Computed properties of ZrWSi2 (Pmmm)

ZrWSi2 was modelled from TiTaSi2 (Pmm2; itself made from TiSi by substitution) by replacing Ti by Zr, then replacing Ta by W.

Method
PBEsol: plane-wave DFT (GPAW), gave the structure
PET-OMAD-S: machine-learned potential, relaxed for itself

Computing times, on virtual CPUs of a shared server
Method | k-points | One run
PBEsol (GPAW) | 10×10×8 | 1.7 min on 2 CPUs
r2SCAN (VASP) | 10×10×8 | not given
PET-OMAD-S | n/a | under 1 s on 1 CPU
One run is the wall time to compute the 4-atom cell from scratch, at fixed geometry with those k-points, plus any analysis of its bands, orbitals and charges, which differs between methods.

A machine-learned potential finds that this structure, once disturbed, distorts and gains at least 94 meV per atom. The density of states is a broadened average over interpolated bands, and can be 20% or more from the value at the Fermi level itself. The Fermi velocity is from interpolated bands, which at times puts it 10 to 20% too low.

Structure
Orthorhombic, Pmmm (No. 47), with a = 3.474 Å, b = 3.936 Å, c = 4.605 Å
Si 1g (0, 1/2, 1/2), 1f (1/2, 1/2, 0)
Zr 1d (1/2, 0, 1/2)
W 1a (0, 0, 0)

Properties
Property | Method and value
Formation energy (eV/atom) | PBEsol gives −0.222, PET-OMAD-S gives −0.224
Volume per atom (Å³) | PBEsol gives 15.74, PET-OMAD-S gives 15.77
Bulk modulus (GPa) | PET-OMAD-S gives 168
Density of states at E_F (states/eV per atom) | PBEsol gives 0.55
Mean Fermi velocity (10⁵ m/s) | PBEsol gives 5.4

It has no band gap in PBEsol.

Stability
At 0 K, PET-OMAD-S finds it unstable, with imaginary vibration at the zone centre (down to 153i cm⁻¹).